Orthorhombic Ca2ScMnO5 from first principles

The starting structure is that of Sr2ScGaO5 (Ima2), with Ga replaced by Mn, and Sr replaced by Ca.

Method
VASP relaxed the atoms and the lattice in PBE+U, with PBE PAW potentials (O, Ca_pv, Sc_sv, Mn_pv), a 520 eV cutoff, Gaussian smearing of 0.05 eV, U = 3.9 eV on Mn d and 4×4×4 k-points along the computed cell's own vectors. r2SCAN was run once at that geometry, with no U, from the same starting spins. The spins are collinear and spin–orbit coupling is left out, so no moment has an orbital part. An atom's moment is the part within a sphere round it, so the atoms' moments needn't add up to the cell's. In a test, such moments on V to Ni lay typically 0.2 to 0.4 μB from measured ordered moments. In a test, a search of spin orders like the one below ended with antiparallel spins for three in four known antiferromagnets, and with parallel ones for seven in eight ferromagnets.

Computing times, on virtual CPUs of a shared server
Method | k-points | Work | Runs | Total CPU time
PBE+U (VASP) | 4×4×4 | 1 cell of 18 atoms, relaxed | 6 | 63 min
r2SCAN (VASP) | 4×4×4 | 1 cell of 18 atoms, fixed geometry | 1 | 30 min
A total includes any relaxation, mostly from another method's geometry, and further runs for band edges, spin states, other properties or references, whose cells and meshes can differ.

A machine-learned potential finds that the relaxed structure, once disturbed, distorts and gains about 26 meV per atom or more. The PBE+U formation energy is against the pure elements, each relaxed by the same method but with no U on Mn. It includes the fitted corrections of Wang et al. (2021) that the Materials Project uses: −0.687 eV for each O and −1.668 eV for each Mn. In a test on known compounds, such values lay typically 0.05 eV per atom from measured enthalpies, and over 0.18 in one case of ten. It doesn't show whether the crystal is stable against other compounds.

Structure
The crystal is orthorhombic, Ima2 (No. 46), with a = 15.137 Å, b = 5.728 Å, c = 5.669 Å. These and the sites are of the conventional cell, and the computed one has 18 atoms.

Element | Site | Position | Spin moment in PBE+U (μB) | Spin moment in r2SCAN (μB)
O | 8c | 0.0240, 0.2549, 0.2493 | −0.01 | 0.00
O | 8c | 0.6394, 0.0877, 0.0345 | −0.02 | 0.04
O | 4b | 1/4, 0.3672, 0.1338 | −0.02 | 0.02
Ca | 8c | 0.6110, 0.0079, 0.4889 | 0.01 | 0.01
Sc | 4a | 0, 0, 0.0019 | 0.02 | 0.02
Mn | 4b | 1/4, 0.4604, 0.4634 | 3.88 | 3.69

Results
Property | Method and value
Net spin moment of the 18-atom cell | PBE+U gives 8.00 μB, r2SCAN gives 7.99 μB
Formation energy | PBE+U gives −3.053 eV/atom
Volume | PBE+U gives 13.65 Å³ per atom

In PBE+U the state given has parallel spins, and a gap at the computed k-points. Its spins started with sizes of 5 μB on Mn. The crystal was first relaxed from a start with parallel spins, and one other pattern of signs was then tried at that geometry. The first state is the one given. The other had antiparallel spins that cancel, and lay 50 meV per atom of Mn above it. An order that wasn't tried may lie lower. The relaxation kept the symmetry of the atoms and their starting spins. Any distortions of under 0.02 Å were then averaged out.